Relaxed structures: Al2NP

In Al2NP, every Al atom was replaced by B, Ga or In. Each began in the structure of Al2NP, and the atoms and the lattice relaxed within its symmetry.

Ga2NP (P-3m1), unstable to distortion according to a learned potential, relaxed in rev-vdW-DF2 (VASP):
{"group": "P-3m1", "cell": {"a": 3.123, "c": 6.309}, "sites": [["Ga", "2d", "1/3", "2/3", 0.1992], ["N", "1a", 0, 0, 0], ["P", "1b", 0, 0, 0.5]]}

In2NP (P-3m1), unstable to distortion according to a learned potential, relaxed in rev-vdW-DF2 (VASP):
{"group": "P-3m1", "cell": {"a": 3.43, "c": 6.672}, "sites": [["In", "2d", "1/3", "2/3", 0.2069], ["N", "1a", 0, 0, 0], ["P", "1b", 0, 0, 0.5]]}

Ga2NP (P-3m1), held on the lattice of Al2NP, relaxed in rev-vdW-DF2 (VASP):
{"group": "P-3m1", "cell": {"a": 2.993, "c": 6.101}, "sites": [["Ga", "2d", "1/3", "2/3", 0.2026], ["N", "1a", 0, 0, 0], ["P", "1b", 0, 0, 0.5]]}
